Relaxed structures: Sn

In pure Sn, every Sn atom was replaced by Si, Ge or In. Each began in the structure of Sn, and the atoms and the lattice relaxed within its symmetry.

Sn (I41/amd), relaxed in rev-vdW-DF2 (CP2K):
{"group": "I4_1/amd", "origin": 2, "cell": {"a": 6.002, "c": 3.283}, "sites": [["Sn", "4a", 0, 0.25, 0.875]]}

Ge (I41/amd), unstable to distortion according to a learned potential, relaxed in rev-vdW-DF2 (CP2K):
{"group": "I4_1/amd", "origin": 2, "cell": {"a": 5.242, "c": 2.916}, "sites": [["Ge", "4a", 0, 0.25, 0.875]]}

In (I41/amd), unstable to distortion according to a learned potential, relaxed in rev-vdW-DF2 (CP2K):
{"group": "I4_1/amd", "origin": 2, "cell": {"a": 5.984, "c": 3.184}, "sites": [["In", "4a", 0, 0.25, 0.875]]}
